Computed properties of Mo5TiN6 (P-3m1)

This crystal was built from Hf5TiN6 (P-3m1; itself made from HfN by substitution) by replacing Hf by Mo.

Method
PBE: plane-wave DFT (Quantum ESPRESSO), gave the structure
SevenNet-l3i5: machine-learned potential, relaxed for itself

Computing times, on virtual CPUs of a shared Intel Xeon (Granite Rapids) server
Method | k-points | One run
PBE (Quantum ESPRESSO) | 12×12×2 | 4.7 min on 8 CPUs
r2SCAN+SOC (our DFT code) | 12×12×2 | not given
SevenNet-l3i5 | n/a | under 1 s on 1 CPU
One run is the wall time to compute the 12-atom cell from scratch, at fixed geometry with those k-points, plus any analysis of its bands, orbitals and charges, which differs between methods.

A machine-learned potential finds that this structure, once disturbed, distorts and gains at least 118 meV per atom. The density of states is a broadened average over interpolated bands, and can be 20% or more from the value at the Fermi level itself.

Structure
data_Mo5TiN6
_symmetry_space_group_name_H-M 'P-3m1'
_symmetry_Int_Tables_number 164
_cell_length_a 2.893
_cell_length_b 2.893
_cell_length_c 16.549
_cell_angle_alpha 90
_cell_angle_beta 90
_cell_angle_gamma 120
loop_
_atom_site_label
_atom_site_fract_x
_atom_site_fract_y
_atom_site_fract_z
N1 0 0 0.2435
N2 0.3333 0.6667 0.0739
N3 0.6667 0.3333 0.4144
Ti1 0 0 0
Mo1 0.3333 0.6667 0.3282
Mo2 0.6667 0.3333 0.1548
Mo3 0 0 0.5

Stability
At 0 K, SevenNet-l3i5 finds it unstable, with imaginary vibration at the zone centre (down to 160i cm⁻¹).

Properties
Formation energy (eV/atom): PBE gives −0.390, SevenNet-l3i5 gives −0.399
Volume per atom (Å³): PBE gives 9.99, SevenNet-l3i5 gives 10.21
Density of states within 0.4 eV of E_F (states/eV per atom): PBE gives 0.64

It has no band gap in PBE, and the states at the Fermi level are mainly Mo d.